Relaxed structures: Zn2SnO4

Biaxial strain was applied to Zn2SnO4 in the (001) plane. Positive strain is tensile. Indices refer to the conventional cell of the ordered crystal (Pbam). The atoms and the rest of the lattice relaxed, so that the only stress is the imposed one.

Zn2SnO4 (Pbam), relaxed in PBEsol (SIESTA):
{"group": "Pbam", "cell": {"a": 5.19, "b": 9.523, "c": 3.299}, "sites": [["O", "4g", 0.1924, 0.3684, 0], ["O", "4h", 0.1489, 0.1196, 0.5], ["Sn", "2a", 0, 0, 0], ["Zn", "4h", 0.0137, 0.324, 0.5]]}

Zn2SnO4 (Pbam), -0.5% biaxial strain in the (001) plane, relaxed in r2SCAN (VASP):
{"group": "Pbam", "cell": {"a": 5.172, "b": 9.544, "c": 3.273}, "sites": [["O", "4g", 0.1908, 0.3738, 0], ["O", "4h", 0.1472, 0.1191, 0.5], ["Sn", "2a", 0, 0, 0], ["Zn", "4h", 0.0143, 0.3247, 0.5]]}

Zn2SnO4 (Pbam), -0.5% biaxial strain in the (001) plane, relaxed in PBE (VASP):
{"group": "Pbam", "cell": {"a": 5.23, "b": 9.689, "c": 3.322}, "sites": [["O", "4g", 0.1904, 0.3745, 0], ["O", "4h", 0.1471, 0.1195, 0.5], ["Sn", "2a", 0, 0, 0], ["Zn", "4h", 0.0163, 0.3255, 0.5]]}

Zn2SnO4 (Pbam), -0.5% biaxial strain in the (001) plane, relaxed in PBEsol (SIESTA):
{"group": "Pbam", "cell": {"a": 5.164, "b": 9.476, "c": 3.313}, "sites": [["O", "4g", 0.191, 0.3683, 0], ["O", "4h", 0.1482, 0.1195, 0.5], ["Sn", "2a", 0, 0, 0], ["Zn", "4h", 0.0138, 0.3245, 0.5]]}

Zn2SnO4 (Pbam), +0.5% biaxial strain in the (001) plane, relaxed in r2SCAN (VASP):
{"group": "Pbam", "cell": {"a": 5.224, "b": 9.639, "c": 3.245}, "sites": [["O", "4g", 0.1922, 0.3747, 0], ["O", "4h", 0.147, 0.1196, 0.5], ["Sn", "2a", 0, 0, 0], ["Zn", "4h", 0.0127, 0.3246, 0.5]]}

Zn2SnO4 (Pbam), +0.5% biaxial strain in the (001) plane, relaxed in PBE (VASP):
{"group": "Pbam", "cell": {"a": 5.282, "b": 9.786, "c": 3.297}, "sites": [["O", "4g", 0.1921, 0.3752, 0], ["O", "4h", 0.1474, 0.1198, 0.5], ["Sn", "2a", 0, 0, 0], ["Zn", "4h", 0.0154, 0.3254, 0.5]]}

Zn2SnO4 (Pbam), +0.5% biaxial strain in the (001) plane, relaxed in PBEsol (SIESTA):
{"group": "Pbam", "cell": {"a": 5.216, "b": 9.571, "c": 3.286}, "sites": [["O", "4g", 0.1942, 0.3681, 0], ["O", "4h", 0.1498, 0.1195, 0.5], ["Sn", "2a", 0, 0, 0], ["Zn", "4h", 0.0135, 0.3236, 0.5]]}

Zn2SnO4 (Pbam), +1% biaxial strain in the (001) plane, relaxed in r2SCAN (VASP):
{"group": "Pbam", "cell": {"a": 5.25, "b": 9.687, "c": 3.233}, "sites": [["O", "4g", 0.1931, 0.375, 0], ["O", "4h", 0.1471, 0.1197, 0.5], ["Sn", "2a", 0, 0, 0], ["Zn", "4h", 0.0122, 0.3245, 0.5]]}

Zn2SnO4 (Pbam), +1% biaxial strain in the (001) plane, relaxed in PBE (VASP):
{"group": "Pbam", "cell": {"a": 5.308, "b": 9.835, "c": 3.285}, "sites": [["O", "4g", 0.1929, 0.3756, 0], ["O", "4h", 0.1475, 0.12, 0.5], ["Sn", "2a", 0, 0, 0], ["Zn", "4h", 0.0151, 0.3254, 0.5]]}

Zn2SnO4 (Pbam), +1% biaxial strain in the (001) plane, relaxed in PBEsol (SIESTA):
{"group": "Pbam", "cell": {"a": 5.242, "b": 9.619, "c": 3.27}, "sites": [["O", "4g", 0.1954, 0.3682, 0], ["O", "4h", 0.1499, 0.1197, 0.5], ["Sn", "2a", 0, 0, 0], ["Zn", "4h", 0.0125, 0.3232, 0.5]]}

Zn2SnO4 (Pbam), +1% biaxial strain in the (001) plane, other dimensions held, relaxed in r2SCAN (VASP):
{"group": "Pbam", "cell": {"a": 5.25, "b": 9.687, "c": 3.259}, "sites": [["O", "4g", 0.1928, 0.375, 0], ["O", "4h", 0.1476, 0.1194, 0.5], ["Sn", "2a", 0, 0, 0], ["Zn", "4h", 0.0141, 0.3249, 0.5]]}

Zn2SnO4 (Pbam), +1% biaxial strain in the (001) plane, other dimensions held, relaxed in PBE (VASP):
{"group": "Pbam", "cell": {"a": 5.308, "b": 9.835, "c": 3.309}, "sites": [["O", "4g", 0.1925, 0.3756, 0], ["O", "4h", 0.1478, 0.1198, 0.5], ["Sn", "2a", 0, 0, 0], ["Zn", "4h", 0.0166, 0.3256, 0.5]]}

Zn2SnO4 (Pbam), +1% biaxial strain in the (001) plane, other dimensions held, relaxed in PBEsol (SIESTA):
{"group": "Pbam", "cell": {"a": 5.242, "b": 9.619, "c": 3.299}, "sites": [["O", "4g", 0.1943, 0.3686, 0], ["O", "4h", 0.1498, 0.1196, 0.5], ["Sn", "2a", 0, 0, 0], ["Zn", "4h", 0.0137, 0.3236, 0.5]]}
